SnTe5 (P2/m)

The starting structure is a calculated one from the Alexandria database (agm005546764).

Method
r2SCAN: meta-GGA DFT (our DFT code), gave the structure
PBEsol: plane-wave DFT (our DFT code), relaxed for itself
PET-MAD-S 1.6: machine-learned potential, relaxed for itself
r2SCAN+D3(BJ)-ATM: meta-GGA DFT (our DFT code), relaxed for itself

Computing times, on virtual CPUs of a shared AMD EPYC server
Method | k-points | One run
r2SCAN (our DFT code) | 7×9×5 | 1.8 min on 1 CPU
r2SCAN (VASP) | 7×9×5 | not given
PBEsol (our DFT code) | 7×9×5 | 67 s on 1 CPU
r2SCAN+D3(BJ)-ATM (our DFT code) | 7×9×5 | 43 s on 1 CPU
HSE06 (our DFT code) | 7×9×5 | 47 s on 8 CPUs
PET-MAD-S 1.6 | n/a | under 1 s on 1 CPU
One run is the wall time to compute the 6-atom cell from scratch, at fixed geometry with those k-points, plus any analysis of its bands, orbitals and charges, which differs between methods.

The density of states is a broadened average over interpolated bands, and can be 20% or more from the value at the Fermi level itself.

Structure
Monoclinic, P2/m (No. 10), with a = 5.715 Å, b = 4.279 Å, c = 8.149 Å, β = 94.6°
Sn 1a (0, 0, 0)
Te 1f (0, 1/2, 1/2), 2m (0.280, 0, 0.336), 2n (0.669, 1/2, 0.133)

Stability
At 0 K, PBEsol finds no imaginary vibration at the zone centre, though PET-MAD-S 1.6 finds a vibration that is very soft or unstable.

Properties
Formation energy (eV/atom): r2SCAN gives −0.038, PBEsol gives −0.066, PET-MAD-S 1.6 gives −0.058, r2SCAN+D3(BJ)-ATM gives −0.049
Volume per atom (Å³): r2SCAN gives 33.10, PBEsol gives 31.17, PET-MAD-S 1.6 gives 32.94, r2SCAN+D3(BJ)-ATM gives 32.33
Bulk modulus (GPa): PBEsol gives 45, PET-MAD-S 1.6 gives 32
Density of states at E_F (states/eV per atom): r2SCAN gives 0.39, PBEsol gives 0.48, r2SCAN+D3(BJ)-ATM gives 0.39
Highest phonon at Γ (cm⁻¹): PBEsol gives 138, PET-MAD-S 1.6 gives 155

It has no band gap in r2SCAN, and the states at the Fermi level are mainly Te p. It has none in HSE06 either.